Cubic Ca2AlTaO6 from first principles

This crystal was built from Sr2AlTaO6 (Fm-3m) by replacing Sr by Ca.

How was it computed?
r2SCAN: meta-GGA DFT (our DFT code), gave the structure
G0W0@r2SCAN: many-body GW (VASP), at the r2SCAN geometry

Computing times, on virtual CPUs of a shared AMD EPYC server
Method | k-points | One run
r2SCAN (our DFT code) | 6×6×6 | 18 s on 1 CPU
mTASK (VASP) | 6×6×6 | not given
HSEsol (VASP) | 3×3×3 | not given
HSE06 (our DFT code) | 3×3×3 | 22 s on 1 CPU
G0W0@r2SCAN (VASP) | 4×4×4 | not given
QSGW (VASP) | 2×2×2 | not given
RPA@r2SCAN (VASP) | n/a | not given
G0W0+BSE (VASP) | 5×5×5 | not given
One run is the wall time to compute the 10-atom cell from scratch, at fixed geometry with those k-points, plus any analysis of its bands, orbitals and charges, which differs between methods. The time of a method with +BSE in its name includes its semilocal bands and screening, but not the run whose gap it borrows. The RPA's time for a cell covers about twenty starts of its program, on the primitive cell and several k-meshes, which count as one run.

A machine-learned potential finds that this structure, once disturbed, distorts and gains at least 43 meV per atom. The G0W0@r2SCAN gap is rough, as its basis and k-mesh aren't fully converged. A static permittivity above about 25 can be sensitive to the pseudopotential for Ta. Programs then differ by 10 to 40%, and two that agree can share an error.

What does the calculation predict?
Property | Method and value
Band gap (eV) | r2SCAN gives 4.15, G0W0@r2SCAN gives 5.78
Formation energy (eV/atom) | r2SCAN gives −3.315
Volume per atom (Å³) | r2SCAN gives 11.27
Mean static permittivity | r2SCAN gives 111.8

In r2SCAN the gap is direct; the valence edge is mainly O p; the conduction edge is mainly Ta d. QSGW tends to overestimate gaps. The self-consistent QSGW in the program VASP gives a band gap of 6.71 eV. Excitons were added by the Bethe-Salpeter equation (G0W0+BSE, in VASP), on r2SCAN bands moved rigidly to the gap of G0W0@r2SCAN. In tests, such excitons' binding energies lay 10 to 90% above those of published calculations. The ions are held still. In a polar crystal their screening weakens the real binding, at times severalfold if it is well under 1 eV. The equation's k-mesh and limited bands can put its refractive index 5% off, or 10% near the absorption edge. Too narrow a borrowed gap puts the excitons too low by as much, and an index too high. In G0W0+BSE, the lowest direct exciton's binding energy is 0.86 eV and the mean refractive index at 589 nm is 2.02. The binding energy counts from the smallest direct gap, and that exciton is dark or weak.

What is known of its stability?
At 0 K, r2SCAN finds it unstable, with imaginary vibration at the zone centre (down to 197i cm⁻¹). The RPA's numerical error is about 5 meV per atom in a crystal with a clear gap and 15 in one without, or at times three times that, so it doesn't resolve smaller differences. In RPA@r2SCAN (VASP), at the r2SCAN geometry, this crystal's formation energy from the elements is −3.323 eV/atom.

Where are the atoms?
The crystal is cubic (Fm-3m). Its primitive cell in JSON:
{"lattice_angstrom": [[0.0, 3.8343, 3.8343], [3.8343, 0.0, 3.8343], [3.8343, 3.8343, 0.0]], "species": ["O", "O", "O", "O", "O", "O", "Al", "Ca", "Ca", "Ta"], "fractional": [[0.7556, 0.2444, 0.2444], [0.2444, 0.7556, 0.7556], [0.2444, 0.7556, 0.2444], [0.7556, 0.2444, 0.7556], [0.2444, 0.2444, 0.7556], [0.7556, 0.7556, 0.2444], [0.0, 0.0, 0.0], [0.25, 0.25, 0.25], [0.75, 0.75, 0.75], [0.5, 0.5, 0.5]]}